Relaxed structures: Sr2Ni2As2N

A uniaxial stress strained Sr2Ni2As2N along [001]. Positive strain is tensile. Indices refer to the conventional cell of the ordered crystal (C2/m). The atoms and the rest of the lattice relaxed, so that the only stress is the imposed one.

Sr2Ni2As2N (C2/m), relaxed in PBEsol:
{"group": "C2/m", "cell": {"a": 11.476, "b": 3.958, "c": 6.992, "beta": 126.47}, "sites": [["As", "4i", 0.1856, 0, 0.7492], ["N", "2a", 0, 0, 0], ["Ni", "4i", 0.1806, 0, 0.0836], ["Sr", "4i", 0.0541, 0.5, 0.2936]]}

Sr2Ni2As2N (C2/m), -1% uniaxial strain along [001], relaxed in r2SCAN:
{"group": "C2/m", "cell": {"a": 11.58, "b": 3.975, "c": 6.98, "beta": 125.19}, "sites": [["As", "4i", 0.1912, 0, 0.7534], ["N", "2a", 0, 0, 0], ["Ni", "4i", 0.1781, 0, 0.0805], ["Sr", "4i", 0.052, 0.5, 0.2941]]}

Sr2Ni2As2N (C2/m), -1% uniaxial strain along [001], relaxed in PBEsol:
{"group": "C2/m", "cell": {"a": 11.461, "b": 3.964, "c": 6.923, "beta": 126.11}, "sites": [["As", "4i", 0.1865, 0, 0.7489], ["N", "2a", 0, 0, 0], ["Ni", "4i", 0.1806, 0, 0.0845], ["Sr", "4i", 0.0535, 0.5, 0.294]]}

Sr2Ni2As2N (C2/m), +1% uniaxial strain along [001], relaxed in r2SCAN:
{"group": "C2/m", "cell": {"a": 11.601, "b": 3.963, "c": 7.121, "beta": 125.79}, "sites": [["As", "4i", 0.1897, 0, 0.7542], ["N", "2a", 0, 0, 0], ["Ni", "4i", 0.1782, 0, 0.0788], ["Sr", "4i", 0.0528, 0.5, 0.2929]]}

Sr2Ni2As2N (C2/m), +1% uniaxial strain along [001], relaxed in PBEsol:
{"group": "C2/m", "cell": {"a": 11.491, "b": 3.952, "c": 7.063, "beta": 126.83}, "sites": [["As", "4i", 0.1847, 0, 0.7496], ["N", "2a", 0, 0, 0], ["Ni", "4i", 0.1807, 0, 0.0828], ["Sr", "4i", 0.0546, 0.5, 0.2931]]}

Sr2Ni2As2N (C2/m), +2% uniaxial strain along [001], relaxed in r2SCAN:
{"group": "C2/m", "cell": {"a": 11.614, "b": 3.958, "c": 7.192, "beta": 126.07}, "sites": [["As", "4i", 0.189, 0, 0.7548], ["N", "2a", 0, 0, 0], ["Ni", "4i", 0.1783, 0, 0.0782], ["Sr", "4i", 0.0531, 0.5, 0.2921]]}

Sr2Ni2As2N (C2/m), +2% uniaxial strain along [001], relaxed in PBEsol:
{"group": "C2/m", "cell": {"a": 11.507, "b": 3.946, "c": 7.133, "beta": 127.17}, "sites": [["As", "4i", 0.1838, 0, 0.7499], ["N", "2a", 0, 0, 0], ["Ni", "4i", 0.1808, 0, 0.0821], ["Sr", "4i", 0.0551, 0.5, 0.2924]]}

Sr2Ni2As2N (C2/m), +2% uniaxial strain along [001], other dimensions held, relaxed in r2SCAN:
{"group": "C2/m", "cell": {"a": 11.671, "b": 3.969, "c": 7.192, "beta": 126.04}, "sites": [["As", "4i", 0.19, 0, 0.7564], ["N", "2a", 0, 0, 0], ["Ni", "4i", 0.1775, 0, 0.0782], ["Sr", "4i", 0.0527, 0.5, 0.292]]}

Sr2Ni2As2N (C2/m), +2% uniaxial strain along [001], other dimensions held, relaxed in PBEsol:
{"group": "C2/m", "cell": {"a": 11.557, "b": 3.958, "c": 7.133, "beta": 127.02}, "sites": [["As", "4i", 0.1851, 0, 0.7518], ["N", "2a", 0, 0, 0], ["Ni", "4i", 0.18, 0, 0.0821], ["Sr", "4i", 0.0545, 0.5, 0.2923]]}
